TaSi4Ge5 (I-4m2)

This crystal was modelled from SnSi4Ge5 (I-4m2; itself made from SiGe by substitution) by replacing Sn by Ta.

VASP relaxed the cell in PBEsol, with PBE PAW potentials (Si, Ge_d, Ta_pv), a 500 eV cutoff, Gaussian smearing of 0.1 eV. A copy was also relaxed with the machine-learned potential SevenNet-0.

Computing times, on virtual CPUs of a shared server
Method | k-points | One run
PBEsol (VASP) | 8×8×8 | 2.9 min on 4 CPUs
r2SCAN+rVV10 (VASP) | 8×8×8 | 9.3 min on 6 CPUs
SevenNet-0 | n/a | under 1 s on 1 CPU
One run is the wall time to compute the 10-atom cell from scratch, at fixed geometry with those k-points, plus any analysis of its bands, orbitals and charges, which differs between methods.

A machine-learned potential finds that this structure, once disturbed, distorts and gains at least 60 meV per atom. The density of states is a broadened average over interpolated bands, and can be 20% or more from the value at the Fermi level itself.

data_TaSi4Ge5
_symmetry_space_group_name_H-M 'I-4m2'
_symmetry_Int_Tables_number 119
_cell_length_a 3.906
_cell_length_b 3.906
_cell_length_c 28.766
_cell_angle_alpha 90
_cell_angle_beta 90
_cell_angle_gamma 90
loop_
_atom_site_label
_atom_site_fract_x
_atom_site_fract_y
_atom_site_fract_z
Si1 0 0 0.1052
Si2 0 0 0.2982
Ge1 0.5 0 0.0562
Ge2 0 0.5 0.1536
Ge3 0.5 0 0.25
Ta1 0 0 0.5

Formation energy (eV/atom): PBEsol gives 0.306, SevenNet-0 gives 0.204
Volume per atom (Å³): PBEsol gives 21.95, SevenNet-0 gives 22.33
Bulk modulus (GPa): SevenNet-0 gives 90
Density of states at E_F (states/eV per atom): PBEsol gives 0.44

It has no band gap in PBEsol, and the states at the Fermi level are mainly Ta d. The tight-binding model GFN1-xTB disagrees on the density of states at E_F, giving 0.70 states/eV per atom.

At 0 K, SevenNet-0 finds a vibration that is very soft or unstable. In PBEsol it is unstable against its elements.